Relaxed structures: BaSi2

Films of BaSi2 with (11-20) faces were cut to different thicknesses. Each has the bulk's composition, and bare surfaces. The in-plane lattice was held at the bulk's, and all atoms relaxed.

The (11-20) surface of BaSi2 (P-3m1), 8.2 Å film, relaxed in PBE (GPAW):
12
Lattice="5.3473 0 0 0 7.072 0 0 0 19.1179" pbc="T T F"
Ba 0 3.536 6.176
Si 2.673 1.192 6.403
Si 2.675 5.88 6.403
Ba 0 0 8.449
Si 2.677 2.317 8.492
Si 2.67 4.755 8.492
Si 2.67 1.219 10.625
Si 2.677 5.853 10.625
Ba 0 3.536 10.669
Si 2.675 2.344 12.715
Si 2.673 4.728 12.715
Ba 0 0 12.942

The (11-20) surface of BaSi2 (P-3m1), 10.2 Å film, relaxed in PBE (GPAW):
15
Lattice="5.3473 0 0 0 7.072 0 0 0 21.1572" pbc="T T F"
Ba 0 3.536 6.161
Si 2.678 1.193 6.414
Si 2.67 5.879 6.414
Ba 0 0 8.394
Si 2.545 2.331 8.499
Si 2.802 4.741 8.499
Si 2.947 1.198 10.579
Ba 0 3.536 10.579
Si 2.4 5.874 10.579
Si 2.545 2.331 12.659
Si 2.802 4.741 12.659
Ba 0 0 12.764
Si 2.678 1.193 14.744
Si 2.67 5.879 14.744
Ba 0 3.536 14.996

The (11-20) surface of BaSi2 (P-3m1), 12.2 Å film, relaxed in PBE (GPAW):
18
Lattice="5.3473 0 0 0 7.072 0 0 0 23.1965" pbc="T T F"
Ba 0 3.536 6.166
Si 2.679 1.191 6.421
Si 2.669 5.881 6.421
Ba 0 0 8.372
Si 2.56 2.325 8.512
Si 2.787 4.747 8.512
Ba 0 3.536 10.531
Si 3.008 1.181 10.589
Si 2.34 5.891 10.589
Si 2.34 2.355 12.608
Si 3.008 4.717 12.608
Ba 0 0 12.665
Si 2.787 1.211 14.684
Si 2.56 5.861 14.684
Ba 0 3.536 14.825
Si 2.669 2.345 16.776
Si 2.679 4.727 16.776
Ba 0 0 17.031
